Relaxed structures: Rh4GaAl3

In Rh4GaAl3, one Rh atom in 16 was replaced by Ru or Au. All runs used one cell of 32 atoms, in which the atoms and the lattice relaxed.

Rh4GaAl3 (P4/mmm), relaxed in HSE06:
{"group": "P4/mmm", "cell": {"a": 4.207, "c": 5.953}, "sites": [["Al", "1b", 0, 0, 0.5], ["Al", "1c", 0.5, 0.5, 0], ["Al", "1d", 0.5, 0.5, 0.5], ["Ga", "1a", 0, 0, 0], ["Rh", "4i", 0, 0.5, 0.2512]]}

Rh4GaAl3 (P4/mmm), relaxed in HSE03:
{"group": "P4/mmm", "cell": {"a": 4.21, "c": 5.957}, "sites": [["Al", "1b", 0, 0, 0.5], ["Al", "1c", 0.5, 0.5, 0], ["Al", "1d", 0.5, 0.5, 0.5], ["Ga", "1a", 0, 0, 0], ["Rh", "4i", 0, 0.5, 0.2512]]}

Ru substituting for Rh in Rh4GaAl3 (P4/mmm), 1 in 16, relaxed in r2SCAN:
32
Lattice="0 8.433 0 -8.4348 0 0 4.2174 4.2165 5.965" pbc="T T T"
Ga 0 0.017 0.012
Al -6.34 2.108 0.011
Al -2.094 2.108 0.011
Ga 0 4.2 0.012
Rh -4.217 2.108 1.496
Ru 0 2.108 1.486
Rh -6.313 4.229 1.496
Rh -2.122 4.229 1.496
Rh -4.217 6.325 1.494
Rh 0 6.325 1.496
Rh -6.313 8.42 1.496
Rh -2.122 8.42 1.496
Al -2.091 2.108 2.97
Al 2.091 2.108 2.97
Al -4.217 4.214 2.985
Al 0 4.201 2.972
Al -2.107 6.325 2.984
Al 2.107 6.325 2.984
Al -4.217 8.435 2.985
Al 0 8.448 2.972
Rh -2.108 4.216 4.471
Rh 2.108 4.216 4.471
Rh -4.217 6.325 4.45
Rh 0 6.325 4.47
Rh -2.108 8.433 4.471
Rh 2.108 8.433 4.471
Rh -4.217 10.541 4.472
Rh 0 10.541 4.486
Ga 0 4.219 5.964
Ga 0 8.431 5.964
Al -2.112 10.541 5.964
Al 2.112 10.541 5.964

Ru substituting for Rh in Rh4GaAl3 (P4/mmm), 1 in 16, relaxed in PBEsol:
32
Lattice="0 8.4152 0 -8.4171 0 0 4.2086 4.2076 5.9525" pbc="T T T"
Ga 0 0.016 0.011
Al -6.326 2.104 0.01
Al -2.091 2.104 0.01
Ga 0 4.192 0.011
Rh -4.209 2.104 1.492
Ru 0 2.104 1.482
Rh -6.3 4.22 1.492
Rh -2.117 4.22 1.492
Rh -4.209 6.311 1.49
Rh 0 6.311 1.492
Rh -6.3 8.403 1.492
Rh -2.117 8.403 1.492
Al -2.087 2.104 2.964
Al 2.087 2.104 2.964
Al -4.209 4.205 2.979
Al 0 4.193 2.966
Al -2.103 6.311 2.978
Al 2.103 6.311 2.978
Al -4.209 8.418 2.979
Al 0 8.43 2.966
Rh -4.209 6.311 4.442
Rh -2.104 4.207 4.462
Rh 2.104 4.207 4.462
Rh 0 6.311 4.461
Rh -2.104 8.415 4.462
Rh 2.104 8.415 4.462
Rh -4.209 10.519 4.463
Rh 0 10.519 4.477
Ga 0 4.21 5.951
Ga 0 8.413 5.951
Al -2.107 10.519 5.951
Al 2.107 10.519 5.951

Ru substituting for Rh in Rh4GaAl3 (P4/mmm), 1 in 16, relaxed in HSE06:
32
Lattice="0 8.4105 0 -8.4121 0 0 4.206 4.2052 5.95" pbc="T T T"
Ga 0 0.02 0.013
Al -6.327 2.103 0.013
Al -2.085 2.103 0.013
Ga 0 4.186 0.013
Rh -4.206 2.103 1.495
Ru 0 2.103 1.486
Rh -6.296 4.219 1.495
Rh -2.117 4.219 1.495
Rh -4.206 6.308 1.493
Rh 0 6.308 1.495
Rh -6.296 8.397 1.495
Rh -2.117 8.397 1.495
Al -2.083 2.103 2.961
Al 2.083 2.103 2.961
Al -4.206 4.203 2.977
Al 0 4.187 2.962
Al -2.102 6.308 2.976
Al 2.102 6.308 2.976
Al -4.206 8.412 2.977
Al 0 8.429 2.962
Rh -4.206 6.308 4.436
Rh -2.103 4.205 4.457
Rh 2.103 4.205 4.457
Rh 0 6.308 4.456
Rh -2.103 8.411 4.457
Rh 2.103 8.411 4.457
Rh -4.206 10.513 4.458
Rh 0 10.513 4.473
Ga 0 4.207 5.949
Ga 0 8.409 5.949
Al -2.105 10.513 5.949
Al 2.105 10.513 5.949

Ru substituting for Rh in Rh4GaAl3 (P4/mmm), 1 in 16, relaxed in HSE03:
32
Lattice="0 8.4169 0 -8.4185 0 0 4.2093 4.2084 5.9545" pbc="T T T"
Ga 0 0.019 0.013
Al -6.331 2.104 0.012
Al -2.088 2.104 0.012
Ga 0 4.189 0.013
Rh -4.209 2.104 1.496
Ru 0 2.104 1.487
Rh -6.301 4.222 1.496
Rh -2.118 4.222 1.496
Rh -4.209 6.313 1.494
Rh 0 6.313 1.496
Rh -6.301 8.403 1.496
Rh -2.118 8.403 1.496
Al -2.085 2.104 2.963
Al 2.085 2.104 2.963
Al -4.209 4.206 2.98
Al 0 4.19 2.965
Al -2.103 6.313 2.979
Al 2.103 6.313 2.979
Al -4.209 8.419 2.98
Al 0 8.435 2.965
Rh -4.209 6.313 4.439
Rh -2.104 4.208 4.46
Rh 2.104 4.208 4.46
Rh 0 6.313 4.459
Rh -2.104 8.417 4.46
Rh 2.104 8.417 4.46
Rh -4.209 10.521 4.461
Rh 0 10.521 4.476
Ga 0 4.211 5.953
Ga 0 8.415 5.953
Al -2.107 10.521 5.953
Al 2.107 10.521 5.953

Au substituting for Rh in Rh4GaAl3 (P4/mmm), 1 in 16, relaxed in r2SCAN:
32
Lattice="0 8.4723 0 -8.4669 0 0 4.2334 4.2362 5.9985" pbc="T T T"
Ga -4.233 4.252 0.011
Al -6.334 6.354 0.011
Al -2.133 6.354 0.011
Ga -4.233 8.457 0.011
Rh -4.233 2.118 1.501
Au 0 2.118 1.527
Rh -6.357 4.23 1.502
Rh -2.11 4.23 1.502
Rh -4.233 6.354 1.502
Rh 0 6.354 1.502
Rh -6.357 8.478 1.502
Rh -2.11 8.478 1.502
Al -4.233 4.252 2.986
Al 0 4.289 3.036
Al -6.334 6.354 2.987
Al -2.133 6.354 2.987
Al 0 8.419 3.036
Al -4.233 8.456 2.986
Al -6.297 10.59 3.035
Al -2.17 10.59 3.035
Rh -2.117 4.237 4.493
Rh 2.117 4.237 4.493
Rh -4.233 6.354 4.504
Rh 0 6.354 4.495
Rh -2.117 8.472 4.493
Rh 2.117 8.472 4.493
Rh -4.233 10.59 4.49
Rh 0 10.59 4.491
Al -2.069 6.354 5.962
Al 2.069 6.354 5.962
Ga -4.233 8.522 5.962
Ga -4.233 12.659 5.962

Au substituting for Rh in Rh4GaAl3 (P4/mmm), 1 in 16, relaxed in PBEsol:
32
Lattice="0 8.4551 0 -8.4493 0 0 4.2247 4.2276 5.9842" pbc="T T T"
Ga -4.225 4.243 0.011
Al -6.321 6.341 0.01
Al -2.128 6.341 0.01
Ga -4.225 8.44 0.011
Rh -4.225 2.114 1.497
Au 0 2.114 1.522
Rh -6.344 4.221 1.498
Rh -2.105 4.221 1.498
Rh -4.225 6.341 1.498
Rh 0 6.341 1.497
Rh -6.344 8.461 1.498
Rh -2.105 8.461 1.498
Al -4.225 4.243 2.98
Al 0 4.28 3.028
Al -6.321 6.341 2.981
Al -2.128 6.341 2.981
Al -4.225 8.439 2.98
Al 0 8.403 3.028
Al -6.285 10.569 3.028
Al -2.164 10.569 3.028
Rh -2.112 4.228 4.483
Rh 2.112 4.228 4.483
Rh -4.225 6.341 4.495
Rh 0 6.341 4.485
Rh -2.112 8.455 4.483
Rh 2.112 8.455 4.483
Rh -4.225 10.569 4.48
Rh 0 10.569 4.48
Al -2.066 6.341 5.949
Al 2.066 6.341 5.949
Ga -4.225 8.503 5.948
Ga -4.225 12.635 5.948

Au substituting for Rh in Rh4GaAl3 (P4/mmm), 1 in 16, relaxed in HSE06:
32
Lattice="0 8.4552 0 -8.4506 0 0 4.2253 4.2276 5.9811" pbc="T T T"
Ga -4.225 4.246 0.013
Al -6.319 6.341 0.012
Al -2.132 6.341 0.012
Ga -4.225 8.437 0.013
Rh -4.225 2.114 1.499
Au 0 2.114 1.522
Rh -6.343 4.223 1.501
Rh -2.108 4.223 1.501
Rh -4.225 6.341 1.5
Rh 0 6.341 1.5
Rh -6.343 8.46 1.501
Rh -2.108 8.46 1.501
Al -4.225 4.246 2.977
Al 0 4.285 3.03
Al -6.319 6.341 2.977
Al -2.131 6.341 2.977
Al -4.225 8.437 2.977
Al 0 8.398 3.03
Al -6.281 10.569 3.029
Al -2.169 10.569 3.029
Rh -2.113 4.228 4.478
Rh 2.113 4.228 4.478
Rh -4.225 6.341 4.486
Rh 0 6.341 4.48
Rh -2.113 8.455 4.478
Rh 2.113 8.455 4.478
Rh -4.225 10.569 4.476
Rh 0 10.569 4.474
Al -2.06 6.341 5.942
Al 2.06 6.341 5.942
Ga -4.225 8.505 5.944
Ga -4.225 12.633 5.944

Au substituting for Rh in Rh4GaAl3 (P4/mmm), 1 in 16, relaxed in HSE03:
32
Lattice="0 8.4616 0 -8.457 0 0 4.2285 4.2308 5.9858" pbc="T T T"
Ga -4.228 4.249 0.013
Al -6.324 6.346 0.012
Al -2.133 6.346 0.012
Ga -4.228 8.443 0.013
Rh -4.228 2.115 1.501
Au 0 2.115 1.524
Rh -6.348 4.226 1.502
Rh -2.109 4.226 1.502
Rh -4.228 6.346 1.502
Rh 0 6.346 1.501
Rh -6.348 8.467 1.502
Rh -2.109 8.467 1.502
Al -4.229 4.249 2.979
Al 0 4.288 3.032
Al -6.324 6.346 2.979
Al -2.133 6.346 2.979
Al -4.229 8.443 2.979
Al 0 8.404 3.032
Al -6.286 10.577 3.031
Al -2.171 10.577 3.031
Rh -2.114 4.231 4.481
Rh 2.114 4.231 4.481
Rh -4.228 6.346 4.49
Rh 0 6.346 4.483
Rh -2.114 8.461 4.481
Rh 2.114 8.461 4.481
Rh -4.229 10.577 4.479
Rh 0 10.577 4.477
Al -2.062 6.346 5.946
Al 2.062 6.346 5.946
Ga -4.228 8.511 5.949
Ga -4.228 12.643 5.949
